Relaxed structures: Ti4NbN5

Films of Ti4NbN5 with (001) faces were cut to different thicknesses. Each has the bulk's composition, and bare surfaces. Indices refer to the conventional cell of the ordered crystal (Immm). On the cubic axes of the simpler crystal in which Ti and Nb aren't told apart, (001) is of the type {110}. The in-plane lattice was held at the bulk's, and all atoms relaxed.

Ti4NbN5 (Immm), relaxed in PBEsol (Quantum ESPRESSO):
{"group": "Immm", "cell": {"a": 2.991, "b": 4.247, "c": 15.042}, "sites": [["N", "2d", 0, 0.5, 0], ["N", "4j", 0, 0.5, 0.1998], ["N", "4j", 0, 0.5, 0.3953], ["Nb", "2a", 0, 0, 0], ["Ti", "4i", 0, 0, 0.2017], ["Ti", "4i", 0, 0, 0.3988]]}

The (001) surface of Ti4NbN5 (Immm), 7.5 Å film, relaxed in PBEsol (Quantum ESPRESSO):
10
Lattice="4.2471 0 0 0 2.9912 0 0 0 19.0649" pbc="T T F"
N 0 1.496 6.555
Ti 2.124 1.496 6.68
Ti 0 0 7.874
N 2.124 0 7.948
N 0 1.496 9.532
Nb 2.124 1.496 9.532
N 2.124 0 11.117
Ti 0 0 11.191
Ti 2.124 1.496 12.385
N 0 1.496 12.51

The (001) surface of Ti4NbN5 (Immm), 15.0 Å film, relaxed in PBEsol (Quantum ESPRESSO):
20
Lattice="4.2471 0 0 0 2.9912 0 0 0 26.5871" pbc="T T F"
N 0 1.496 6.56
Ti 2.124 1.496 6.684
Ti 0 0 7.898
N 2.124 0 7.925
N 0 1.496 9.543
Nb 2.124 1.496 9.505
Ti 0 0 11.09
N 2.124 0 11.078
N 0 1.496 12.541
Ti 2.124 1.496 12.595
Ti 0 0 13.992
N 2.124 0 14.046
N 0 1.496 15.509
Ti 2.124 1.496 15.497
N 2.124 0 17.044
Nb 0 0 17.082
N 0 1.496 18.662
Ti 2.124 1.496 18.689
Ti 0 0 19.903
N 2.124 0 20.028

The (001) surface of Ti4NbN5 (Immm), 22.6 Å film, relaxed in PBEsol (Quantum ESPRESSO):
30
Lattice="4.2471 0 0 0 2.9912 0 0 0 34.1092" pbc="T T F"
N 0 1.496 6.549
Ti 2.124 1.496 6.673
Ti 0 0 7.893
N 2.124 0 7.912
N 0 1.496 9.53
Nb 2.124 1.496 9.493
Ti 0 0 11.075
N 2.124 0 11.064
N 0 1.496 12.531
Ti 2.124 1.496 12.573
Ti 0 0 13.988
N 2.124 0 14.04
N 0 1.496 15.468
Ti 2.124 1.496 15.514
Nb 0 0 17.055
N 2.124 0 17.055
N 0 1.496 18.641
Ti 2.124 1.496 18.595
Ti 0 0 20.121
N 2.124 0 20.07
Ti 2.124 1.496 21.536
N 0 1.496 21.578
Ti 0 0 23.034
N 2.124 0 23.045
N 0 1.496 24.579
Nb 2.124 1.496 24.616
Ti 0 0 26.217
N 2.124 0 26.197
Ti 2.124 1.496 27.437
N 0 1.496 27.56
